Relaxed structures from a DFT study of interstitial Ni in SnO2 (P42/mnm)

They can include metastable forms and reference structures, such as a clean host or a free molecule. Learned potentials proposed many of the starting structures, and made any amorphous part.

A periodic cell (NiO48Sn24, charge +2, net moment 2 μB), relaxed in HSE06:
73
Lattice="9.5187 0 0 0 9.5187 0 0 0 9.6027" pbc="T T T"
Ni 2.381 0 0.014
Sn 9.261 0.062 0.013
O 6.284 1.472 0.012
O 1.329 1.595 0.012
O 3.32 3.301 0.013
O 8.095 3.268 0.012
Sn 4.773 4.769 0.012
Sn 9.507 4.75 0.012
O 1.441 6.218 0.012
O 6.185 6.251 0.012
O 3.432 7.924 0.012
O 7.995 8.047 0.012
Sn 5.019 9.457 0.013
O 3.719 0.812 1.471
O 1.044 8.708 1.472
Sn 7.137 2.428 1.638
Sn 2.384 2.482 1.636
O 0.937 3.896 1.63
O 5.702 3.866 1.607
O 3.824 5.623 1.63
O 8.578 5.653 1.607
Sn 2.377 7.037 1.636
Sn 7.144 7.091 1.638
O 8.545 0.918 1.665
O 5.734 8.601 1.665
Sn 0.039 0.009 3.212
O 1.464 1.484 3.19
O 6.14 1.485 3.189
O 3.356 3.268 3.225
O 8.064 3.28 3.235
Sn 4.788 4.759 3.232
Sn 9.492 4.76 3.232
O 6.216 6.239 3.235
O 1.405 6.252 3.225
O 3.297 8.035 3.19
O 8.14 8.034 3.189
Sn 4.722 9.51 3.212
O 3.788 0.881 4.813
O 8.585 0.893 4.814
Sn 7.112 2.337 4.814
Sn 2.375 2.382 4.814
O 5.704 3.84 4.813
O 0.943 3.855 4.814
O 3.819 5.664 4.814
O 8.575 5.679 4.813
Sn 2.386 7.136 4.814
Sn 7.168 7.182 4.814
O 0.973 8.638 4.812
O 5.695 8.626 4.814
Sn 0.04 0.008 6.415
O 1.464 1.484 6.437
O 6.14 1.485 6.438
O 3.357 3.267 6.402
O 8.065 3.28 6.393
Sn 4.788 4.758 6.395
Sn 9.491 4.761 6.395
O 6.215 6.239 6.393
O 1.404 6.252 6.402
O 3.297 8.035 6.437
O 8.14 8.034 6.438
Sn 4.721 9.511 6.415
O 8.545 0.917 7.962
Sn 7.136 2.428 7.989
Sn 2.385 2.481 7.991
O 0.939 3.897 7.997
O 5.702 3.867 8.02
O 3.822 5.623 7.997
O 8.578 5.652 8.02
Sn 2.375 7.038 7.99
Sn 7.144 7.09 7.989
O 5.735 8.602 7.963
O 3.719 0.811 8.156
O 1.041 8.707 8.156

A periodic cell (NiO48Sn24, charge +4), relaxed in DD-RSH-CAM:
73
Lattice="9.5187 0 0 0 9.5187 0 0 0 9.6027" pbc="T T T"
Sn 9.229 0.073 0
O 1.41 1.502 0
O 6.3 1.498 0.001
O 3.305 3.33 0
O 8.102 3.281 0
Sn 4.801 4.776 0
Sn 9.501 4.782 0
O 1.478 6.229 0
O 6.2 6.277 0
O 3.374 8.056 -0.001
O 8.002 8.061 0
Sn 5.073 9.485 0
O 3.554 0.744 1.278
O 1.231 8.815 1.278
O 8.576 0.935 1.649
Sn 2.384 2.535 1.632
Sn 7.142 2.467 1.628
O 0.925 3.897 1.604
O 5.702 3.887 1.601
O 3.858 5.661 1.604
O 8.601 5.671 1.6
Sn 2.4 7.024 1.631
Sn 7.16 7.092 1.628
O 5.725 8.623 1.649
Sn 0.009 0.101 3.241
O 1.482 1.502 3.175
O 6.123 1.486 3.157
O 3.375 3.276 3.204
O 8.057 3.289 3.228
Sn 4.8 4.797 3.22
Sn 9.503 4.762 3.22
O 1.409 6.283 3.204
O 6.246 6.27 3.227
O 3.301 8.056 3.175
O 8.18 8.072 3.156
Sn 4.774 9.458 3.24
O 3.822 0.867 4.802
O 8.553 0.95 4.803
Sn 2.41 2.395 4.801
Sn 7.071 2.381 4.802
O 0.958 3.864 4.802
O 5.691 3.873 4.801
O 3.825 5.694 4.801
O 8.612 5.686 4.801
Sn 2.374 7.163 4.801
Sn 7.232 7.177 4.802
O 5.75 8.608 4.802
O 0.962 8.692 4.802
Sn 0.011 0.1 6.365
O 1.482 1.503 6.428
O 6.122 1.487 6.447
O 3.375 3.276 6.398
O 8.056 3.289 6.376
Sn 4.8 4.797 6.383
Sn 9.503 4.761 6.383
O 1.409 6.282 6.398
O 6.246 6.269 6.376
O 3.301 8.055 6.428
O 8.18 8.072 6.447
Sn 4.774 9.458 6.364
O 8.577 0.936 7.955
Sn 2.385 2.535 7.971
Sn 7.142 2.466 7.976
O 0.925 3.897 7.999
O 5.702 3.887 8.003
O 3.858 5.66 7.999
O 8.601 5.671 8.002
Sn 2.4 7.023 7.971
Sn 7.16 7.092 7.975
O 5.726 8.623 7.954
O 3.555 0.744 8.322
O 1.229 8.815 8.322
Ni 2.392 0.02 9.602

A periodic cell (NiO48Sn24, charge +2, net moment 2 μB), relaxed in DD-RSH-CAM:
73
Lattice="9.5187 0 0 0 9.5187 0 0 0 9.6027" pbc="T T T"
Ni 2.381 0 0.015
Sn 9.258 0.052 0.012
O 6.294 1.471 0.013
O 1.343 1.591 0.013
O 3.308 3.308 0.012
O 8.084 3.279 0.012
Sn 4.777 4.763 0.012
Sn 9.503 4.756 0.012
O 1.454 6.211 0.012
O 6.196 6.24 0.012
O 3.419 7.928 0.012
O 7.986 8.048 0.012
Sn 5.022 9.467 0.012
O 3.73 0.813 1.471
O 1.032 8.706 1.472
Sn 7.138 2.432 1.639
Sn 2.379 2.485 1.636
O 0.929 3.894 1.627
O 5.695 3.86 1.61
O 3.832 5.625 1.627
O 8.585 5.66 1.609
Sn 2.382 7.034 1.636
Sn 7.142 7.087 1.639
O 8.548 0.916 1.658
O 5.732 8.603 1.658
Sn 0.033 0.01 3.216
O 1.463 1.484 3.189
O 6.154 1.48 3.191
O 3.339 3.276 3.224
O 8.059 3.286 3.233
Sn 4.785 4.757 3.23
Sn 9.495 4.762 3.23
O 1.423 6.242 3.224
O 6.221 6.233 3.233
O 3.299 8.035 3.189
O 8.126 8.039 3.191
Sn 4.728 9.51 3.216
O 3.798 0.887 4.814
O 8.591 0.901 4.814
Sn 7.116 2.343 4.813
Sn 2.372 2.379 4.813
O 5.695 3.839 4.814
O 0.932 3.851 4.813
O 3.829 5.668 4.813
O 8.584 5.68 4.814
Sn 2.389 7.14 4.813
Sn 7.164 7.176 4.813
O 0.963 8.632 4.814
O 5.689 8.618 4.814
Sn 0.033 0.01 6.412
O 1.463 1.484 6.438
O 6.154 1.48 6.436
O 3.338 3.276 6.402
O 8.059 3.286 6.394
Sn 4.784 4.758 6.397
Sn 9.495 4.762 6.397
O 1.423 6.243 6.402
O 6.221 6.233 6.394
O 3.298 8.035 6.437
O 8.126 8.039 6.436
Sn 4.728 9.509 6.412
O 8.548 0.917 7.969
Sn 7.138 2.431 7.989
Sn 2.378 2.485 7.991
O 0.929 3.894 8
O 5.694 3.859 8.017
O 3.832 5.625 8
O 8.585 5.66 8.017
Sn 2.383 7.034 7.991
Sn 7.142 7.088 7.988
O 5.732 8.603 7.97
O 3.728 0.812 8.156
O 1.032 8.707 8.156
